Relaxed structures: Ga3PAs2

In Ga3PAs2, a fraction x of the P atoms was replaced by N. Every composition used one cell of 12 atoms with 2 of these sites, and the atoms and the lattice relaxed.

Ga3NAs2 (Cm), relaxed in PBE (VASP):
{"group": "Cm", "cell": {"a": 14.102, "b": 3.781, "c": 8.969, "beta": 106.18}, "sites": [["As", "2a", 0.1459, 0.5, 0.6826], ["As", "2a", 0.2693, 0, 0.3949], ["As", "2a", 0.3138, 0, 0.015], ["As", "2a", 0.4435, 0.5, 0.7364], ["Ga", "2a", 0.0498, 0, 0.5577], ["Ga", "2a", 0.0974, 0, 0.2103], ["Ga", "2a", 0.1972, 0.5, 0.9785], ["Ga", "2a", 0.2792, 0.5, 0.5672], ["Ga", "2a", 0.4141, 0, 0.284], ["Ga", "2a", 0.4619, 0, 0.9092], ["N", "2a", 0.0871, 0.5, 0.0842], ["N", "2a", 0.4929, 0.5, 0.328]]}
